Computed properties of Ca5Ag (C2/m)

The starting structure is a calculated one from the Alexandria database (agm003204250).

We optimised the atoms and lattice with plane-wave r2SCAN in our DFT code, keeping the symmetry. We then ran the hybrid HSE06 (our DFT code) on the result. For comparison we relaxed it with PBEsol (our DFT code) and the machine-learned potential PET-MAD-S 1.6.

Computing times, on virtual CPUs of a shared AMD EPYC server
Method | k-points | One run
r2SCAN (our DFT code) | 10×10×4 | 2.3 min on 1 CPU
r2SCAN (VASP) | 10×10×4 | not given
PBEsol (our DFT code) | 10×10×4 | 82 s on 1 CPU
r2SCAN+rVV10 (VASP) | 10×10×4 | not given
OFR2 (VASP) | 10×10×4 | not given
HSE06 (our DFT code) | 10×10×4 | 55 s on 12 CPUs
PET-MAD-S 1.6 | n/a | under 1 s on 1 CPU
One run is the wall time to compute the 6-atom cell from scratch, at fixed geometry with those k-points, plus any analysis of its bands, orbitals and charges, which differs between methods.

HSE06 tends to make a metal's bands too wide and its moments too large, so a GGA is often nearer to measurement. The density of states is a broadened average over interpolated bands, and can be 20% or more from the value at the Fermi level itself.

The crystal is monoclinic (C2/m). Its primitive cell in extended XYZ format, in Å:
6
Lattice="6.6171 -1.9153 -0.16 6.6171 1.9153 -0.16 -3.4474 0 8.8767" pbc="T T T"
Ca 0 0 0
Ca 3.588 0 1.767
Ca 6.198 0 6.79
Ca 2.792 0 5.444
Ca 6.995 0 3.113
Ag -1.724 0 4.438

At 0 K, PBEsol finds no imaginary vibration at the zone centre.

Formation energy (eV/atom): r2SCAN gives −0.069, PBEsol gives −0.074, PET-MAD-S 1.6 gives −0.067
Volume per atom (Å³): r2SCAN gives 37.15, PBEsol gives 35.16, PET-MAD-S 1.6 gives 36.92
Bulk modulus (GPa): PBEsol gives 21, PET-MAD-S 1.6 gives 23
Density of states at E_F (states/eV per atom): r2SCAN gives 0.98, HSE06 gives 0.80, PBEsol gives 1.11
Shear modulus (GPa): PBEsol gives 9, PET-MAD-S 1.6 gives 13
Debye temperature from elasticity (K): PBEsol gives 200, PET-MAD-S 1.6 gives 237
Highest phonon at Γ (cm⁻¹): PBEsol gives 173, PET-MAD-S 1.6 gives 174

It has no band gap in r2SCAN. It has none in HSE06 either.